Relaxed structures: ScInGa2O6

In ScInGa2O6, one Ga atom in 6 was replaced by Al or Cd. All runs used one cell of 30 atoms, in which the atoms and the lattice relaxed.

Al substituting for Ga in ScInGa2O6 (P-3m1), 1 in 6, relaxed in PBEsol (VASP):
{"group": "P31m", "cell": {"a": 5.715, "c": 11.849}, "sites": [["Al", "1a", 0, 0, 0.7558], ["Ga", "2b", "1/3", "2/3", 0.7549], ["Ga", "3c", 0, 0.6665, 0.2448], ["In", "3c", 0, 0.3316, 0.5014], ["O", "1a", 0, 0, 0.5939], ["O", "1a", 0, 0, 0.915], ["O", "2b", "1/3", "2/3", 0.5908], ["O", "2b", "1/3", "2/3", 0.9173], ["O", "3c", 0, 0.3229, 0.7568], ["O", "3c", 0, 0.3333, 0.2436], ["O", "3c", 0, 0.6662, 0.4112], ["O", "3c", 0, 0.6668, 0.0804], ["Sc", "3c", 0, 0.3316, 0.9981]]}

Cd substituting for Ga in ScInGa2O6 (P-3m1), 1 in 6, spin-polarized, relaxed in PBEsol (VASP):
{"group": "P31m", "cell": {"a": 5.804, "c": 11.965}, "sites": [["Cd", "1a", 0, 0, 0.7527], ["Ga", "2b", "1/3", "2/3", 0.7546], ["Ga", "3c", 0, 0.6674, 0.2444], ["In", "3c", 0, 0.3375, 0.4955], ["O", "1a", 0, 0, 0.5755], ["O", "1a", 0, 0, 0.9308], ["O", "2b", "1/3", "2/3", 0.5845], ["O", "2b", "1/3", "2/3", 0.9259], ["O", "3c", 0, 0.3343, 0.2421], ["O", "3c", 0, 0.369, 0.7615], ["O", "3c", 0, 0.6672, 0.4074], ["O", "3c", 0, 0.6681, 0.0835], ["Sc", "3c", 0, 0.3404, 0.0026]]}
